Relaxed structures: Ru2WN3

One point defect at a time was put into Ru2WN3: Ru vacancy (site 1 of 4); W vacancy (site 2 of 2). The perfect cell has 48 atoms. Its lattice was held, and the atoms relaxed.

Ru2WN3 (P3m1), relaxed in PBEsol:
{"group": "P3m1", "cell": {"a": 2.812, "c": 19.195}, "sites": [["N", "1a", 0, 0, 0.28], ["N", "1a", 0, 0, 0.6203], ["N", "1a", 0, 0, 0.9503], ["N", "1c", "2/3", "1/3", 0.1156], ["N", "1c", "2/3", "1/3", 0.4484], ["N", "1c", "2/3", "1/3", 0.7854], ["Ru", "1a", 0, 0, 0.1752], ["Ru", "1a", 0, 0, 0.8456], ["Ru", "1c", "2/3", "1/3", 0.0105], ["Ru", "1c", "2/3", "1/3", 0.6806], ["W", "1a", 0, 0, 0.5138], ["W", "1c", "2/3", "1/3", 0.3444]]}

A neutral Ru vacancy (site 1 of 4) in Ru2WN3 (P3m1), 48-atom cell, relaxed in PBEsol:
{"group": "P3m1", "cell": {"a": 5.625, "c": 19.195}, "sites": [["N", "1a", 0, 0, 0.1142], ["N", "1a", 0, 0, 0.4463], ["N", "1a", 0, 0, 0.7947], ["N", "1c", "2/3", "1/3", 0.2763], ["N", "1c", "2/3", "1/3", 0.6216], ["N", "1c", "2/3", "1/3", 0.9524], ["N", "3d", 0.0007, 0.5003, 0.4469], ["N", "3d", 0.0065, 0.5033, 0.7923], ["N", "3d", 0.147, 0.2939, 0.9601], ["N", "3d", 0.1656, 0.3312, 0.622], ["N", "3d", 0.1675, 0.335, 0.2763], ["N", "3d", 0.5006, 0.0013, 0.1064], ["Ru", "1a", 0, 0, 0.6848], ["Ru", "1c", "2/3", "1/3", 0.1683], ["Ru", "1c", "2/3", "1/3", 0.8505], ["Ru", "3d", 0.0005, 0.5003, 0.6838], ["Ru", "3d", 0.0162, 0.5081, 0.0016], ["Ru", "3d", 0.1674, 0.3347, 0.1693], ["Ru", "3d", 0.1678, 0.3356, 0.8553], ["W", "1a", 0, 0, 0.3412], ["W", "1c", "2/3", "1/3", 0.5129], ["W", "3d", 0.1664, 0.3327, 0.5131], ["W", "3d", 0.5, 0, 0.3417]]}

A neutral W vacancy (site 2 of 2) in Ru2WN3 (P3m1), 48-atom cell, relaxed in PBEsol:
{"group": "P3m1", "cell": {"a": 5.625, "c": 19.195}, "sites": [["N", "1a", 0, 0, 0.2835], ["N", "1a", 0, 0, 0.6187], ["N", "1a", 0, 0, 0.9499], ["N", "1b", "1/3", "2/3", 0.1178], ["N", "1b", "1/3", "2/3", 0.449], ["N", "1b", "1/3", "2/3", 0.7828], ["N", "3d", 0.001, 0.5005, 0.9494], ["N", "3d", 0.0032, 0.5016, 0.6145], ["N", "3d", 0.3251, 0.1626, 0.4547], ["N", "3d", 0.3335, 0.1668, 0.782], ["N", "3d", 0.3341, 0.167, 0.1171], ["N", "3d", 0.5017, 0.0034, 0.2841], ["Ru", "1a", 0, 0, 0.1774], ["Ru", "1a", 0, 0, 0.8427], ["Ru", "1b", "1/3", "2/3", 0.0107], ["Ru", "1b", "1/3", "2/3", 0.6771], ["Ru", "3d", 0.3308, 0.1654, 0.6762], ["Ru", "3d", 0.3337, 0.1668, 0.0104], ["Ru", "3d", 0.5002, 0.0005, 0.1779], ["Ru", "3d", 0.5005, 0.0009, 0.8434], ["W", "1b", "1/3", "2/3", 0.3462], ["W", "3d", 0.3312, 0.1656, 0.3503], ["W", "3d", 0.5046, 0.0092, 0.5102]]}
